Relaxed structures: PtPd3

Biaxial strain was applied to PtPd3 in the (001) plane. Positive strain is tensile. The atoms and the rest of the lattice relaxed, so that the only stress is the imposed one.

PtPd3 (Pm-3m), relaxed in optB86b-vdW (VASP):
{"group": "Pm-3m", "cell": {"a": 3.913}, "sites": [["Pd", "3c", 0, 0.5, 0.5], ["Pt", "1a", 0, 0, 0]]}

PtPd3 (Pm-3m), relaxed in MS-B86bl (VASP):
{"group": "Pm-3m", "cell": {"a": 3.891}, "sites": [["Pd", "3c", 0, 0.5, 0.5], ["Pt", "1a", 0, 0, 0]]}

PtPd3 (Pm-3m), -1% biaxial strain in the (001) plane, relaxed in r2SCAN (our DFT code):
{"group": "P4/mmm", "cell": {"a": 3.873, "c": 3.97}, "sites": [["Pd", "1c", 0.5, 0.5, 0], ["Pd", "2e", 0, 0.5, 0.5], ["Pt", "1a", 0, 0, 0]]}

PtPd3 (Pm-3m), -1% biaxial strain in the (001) plane, relaxed in PBEsol (our DFT code):
{"group": "P4/mmm", "cell": {"a": 3.844, "c": 3.937}, "sites": [["Pd", "1c", 0.5, 0.5, 0], ["Pd", "2e", 0, 0.5, 0.5], ["Pt", "1a", 0, 0, 0]]}

PtPd3 (Pm-3m), -1% biaxial strain in the (001) plane, relaxed in optB86b-vdW (VASP):
{"group": "P4/mmm", "cell": {"a": 3.873, "c": 3.968}, "sites": [["Pd", "1c", 0.5, 0.5, 0], ["Pd", "2e", 0, 0.5, 0.5], ["Pt", "1a", 0, 0, 0]]}

PtPd3 (Pm-3m), -1% biaxial strain in the (001) plane, relaxed in MS-B86bl (VASP):
{"group": "P4/mmm", "cell": {"a": 3.852, "c": 3.947}, "sites": [["Pd", "1c", 0.5, 0.5, 0], ["Pd", "2e", 0, 0.5, 0.5], ["Pt", "1a", 0, 0, 0]]}

PtPd3 (Pm-3m), -1% biaxial strain in the (001) plane, relaxed in SCAN (VASP):
{"group": "P4/mmm", "cell": {"a": 3.851, "c": 3.947}, "sites": [["Pd", "1c", 0.5, 0.5, 0], ["Pd", "2e", 0, 0.5, 0.5], ["Pt", "1a", 0, 0, 0]]}

PtPd3 (Pm-3m), -1% biaxial strain in the (001) plane, relaxed in HSE06 (our DFT code):
{"group": "P4/mmm", "cell": {"a": 3.868, "c": 3.979}, "sites": [["Pd", "1c", 0.5, 0.5, 0], ["Pd", "2e", 0, 0.5, 0.5], ["Pt", "1a", 0, 0, 0]]}

PtPd3 (Pm-3m), -1% biaxial strain in the (001) plane, relaxed in LDA (SIESTA):
{"group": "P4/mmm", "cell": {"a": 3.815, "c": 3.908}, "sites": [["Pd", "1c", 0.5, 0.5, 0], ["Pd", "2e", 0, 0.5, 0.5], ["Pt", "1a", 0, 0, 0]]}

PtPd3 (Pm-3m), -2% biaxial strain in the (001) plane, relaxed in r2SCAN (our DFT code):
{"group": "P4/mmm", "cell": {"a": 3.834, "c": 4.029}, "sites": [["Pd", "1c", 0.5, 0.5, 0], ["Pd", "2e", 0, 0.5, 0.5], ["Pt", "1a", 0, 0, 0]]}

PtPd3 (Pm-3m), -2% biaxial strain in the (001) plane, relaxed in PBEsol (our DFT code):
{"group": "P4/mmm", "cell": {"a": 3.805, "c": 3.991}, "sites": [["Pd", "1c", 0.5, 0.5, 0], ["Pd", "2e", 0, 0.5, 0.5], ["Pt", "1a", 0, 0, 0]]}

PtPd3 (Pm-3m), -2% biaxial strain in the (001) plane, relaxed in optB86b-vdW (VASP):
{"group": "P4/mmm", "cell": {"a": 3.834, "c": 4.024}, "sites": [["Pd", "1c", 0.5, 0.5, 0], ["Pd", "2e", 0, 0.5, 0.5], ["Pt", "1a", 0, 0, 0]]}

PtPd3 (Pm-3m), -2% biaxial strain in the (001) plane, relaxed in MS-B86bl (VASP):
{"group": "P4/mmm", "cell": {"a": 3.814, "c": 4.003}, "sites": [["Pd", "1c", 0.5, 0.5, 0], ["Pd", "2e", 0, 0.5, 0.5], ["Pt", "1a", 0, 0, 0]]}

PtPd3 (Pm-3m), -2% biaxial strain in the (001) plane, relaxed in SCAN (VASP):
{"group": "P4/mmm", "cell": {"a": 3.813, "c": 4.002}, "sites": [["Pd", "1c", 0.5, 0.5, 0], ["Pd", "2e", 0, 0.5, 0.5], ["Pt", "1a", 0, 0, 0]]}

PtPd3 (Pm-3m), -2% biaxial strain in the (001) plane, relaxed in HSE06 (our DFT code):
{"group": "P4/mmm", "cell": {"a": 3.829, "c": 4.051}, "sites": [["Pd", "1c", 0.5, 0.5, 0], ["Pd", "2e", 0, 0.5, 0.5], ["Pt", "1a", 0, 0, 0]]}

PtPd3 (Pm-3m), -2% biaxial strain in the (001) plane, relaxed in LDA (SIESTA):
{"group": "P4/mmm", "cell": {"a": 3.776, "c": 3.964}, "sites": [["Pd", "1c", 0.5, 0.5, 0], ["Pd", "2e", 0, 0.5, 0.5], ["Pt", "1a", 0, 0, 0]]}

PtPd3 (Pm-3m), -3% biaxial strain in the (001) plane, relaxed in r2SCAN (our DFT code):
{"group": "P4/mmm", "cell": {"a": 3.795, "c": 4.089}, "sites": [["Pd", "1c", 0.5, 0.5, 0], ["Pd", "2e", 0, 0.5, 0.5], ["Pt", "1a", 0, 0, 0]]}

PtPd3 (Pm-3m), -3% biaxial strain in the (001) plane, relaxed in PBEsol (our DFT code):
{"group": "P4/mmm", "cell": {"a": 3.766, "c": 4.049}, "sites": [["Pd", "1c", 0.5, 0.5, 0], ["Pd", "2e", 0, 0.5, 0.5], ["Pt", "1a", 0, 0, 0]]}

PtPd3 (Pm-3m), -3% biaxial strain in the (001) plane, relaxed in optB86b-vdW (VASP):
{"group": "P4/mmm", "cell": {"a": 3.795, "c": 4.082}, "sites": [["Pd", "1c", 0.5, 0.5, 0], ["Pd", "2e", 0, 0.5, 0.5], ["Pt", "1a", 0, 0, 0]]}

PtPd3 (Pm-3m), -3% biaxial strain in the (001) plane, relaxed in MS-B86bl (VASP):
{"group": "P4/mmm", "cell": {"a": 3.775, "c": 4.061}, "sites": [["Pd", "1c", 0.5, 0.5, 0], ["Pd", "2e", 0, 0.5, 0.5], ["Pt", "1a", 0, 0, 0]]}

PtPd3 (Pm-3m), -3% biaxial strain in the (001) plane, relaxed in SCAN (VASP):
{"group": "P4/mmm", "cell": {"a": 3.774, "c": 4.062}, "sites": [["Pd", "1c", 0.5, 0.5, 0], ["Pd", "2e", 0, 0.5, 0.5], ["Pt", "1a", 0, 0, 0]]}

PtPd3 (Pm-3m), -3% biaxial strain in the (001) plane, relaxed in HSE06 (our DFT code):
{"group": "P4/mmm", "cell": {"a": 3.79, "c": 4.103}, "sites": [["Pd", "1c", 0.5, 0.5, 0], ["Pd", "2e", 0, 0.5, 0.5], ["Pt", "1a", 0, 0, 0]]}

PtPd3 (Pm-3m), -3% biaxial strain in the (001) plane, relaxed in LDA (SIESTA):
{"group": "P4/mmm", "cell": {"a": 3.738, "c": 4.02}, "sites": [["Pd", "1c", 0.5, 0.5, 0], ["Pd", "2e", 0, 0.5, 0.5], ["Pt", "1a", 0, 0, 0]]}

PtPd3 (Pm-3m), -3% biaxial strain in the (001) plane, other dimensions held, relaxed in r2SCAN (our DFT code):
{"group": "P4/mmm", "cell": {"a": 3.795, "c": 3.912}, "sites": [["Pd", "1c", 0.5, 0.5, 0], ["Pd", "2e", 0, 0.5, 0.5], ["Pt", "1a", 0, 0, 0]]}

PtPd3 (Pm-3m), -3% biaxial strain in the (001) plane, other dimensions held, relaxed in PBEsol (our DFT code):
{"group": "P4/mmm", "cell": {"a": 3.766, "c": 3.882}, "sites": [["Pd", "1c", 0.5, 0.5, 0], ["Pd", "2e", 0, 0.5, 0.5], ["Pt", "1a", 0, 0, 0]]}

PtPd3 (Pm-3m), -3% biaxial strain in the (001) plane, other dimensions held, relaxed in optB86b-vdW (VASP):
{"group": "P4/mmm", "cell": {"a": 3.795, "c": 3.913}, "sites": [["Pd", "1c", 0.5, 0.5, 0], ["Pd", "2e", 0, 0.5, 0.5], ["Pt", "1a", 0, 0, 0]]}

PtPd3 (Pm-3m), -3% biaxial strain in the (001) plane, other dimensions held, relaxed in MS-B86bl (VASP):
{"group": "P4/mmm", "cell": {"a": 3.775, "c": 3.891}, "sites": [["Pd", "1c", 0.5, 0.5, 0], ["Pd", "2e", 0, 0.5, 0.5], ["Pt", "1a", 0, 0, 0]]}

PtPd3 (Pm-3m), -3% biaxial strain in the (001) plane, other dimensions held, relaxed in SCAN (VASP):
{"group": "P4/mmm", "cell": {"a": 3.774, "c": 3.89}, "sites": [["Pd", "1c", 0.5, 0.5, 0], ["Pd", "2e", 0, 0.5, 0.5], ["Pt", "1a", 0, 0, 0]]}

PtPd3 (Pm-3m), -3% biaxial strain in the (001) plane, other dimensions held, relaxed in HSE06 (our DFT code):
{"group": "P4/mmm", "cell": {"a": 3.79, "c": 3.907}, "sites": [["Pd", "1c", 0.5, 0.5, 0], ["Pd", "2e", 0, 0.5, 0.5], ["Pt", "1a", 0, 0, 0]]}

PtPd3 (Pm-3m), -3% biaxial strain in the (001) plane, other dimensions held, relaxed in LDA (SIESTA):
{"group": "P4/mmm", "cell": {"a": 3.738, "c": 3.853}, "sites": [["Pd", "1c", 0.5, 0.5, 0], ["Pd", "2e", 0, 0.5, 0.5], ["Pt", "1a", 0, 0, 0]]}
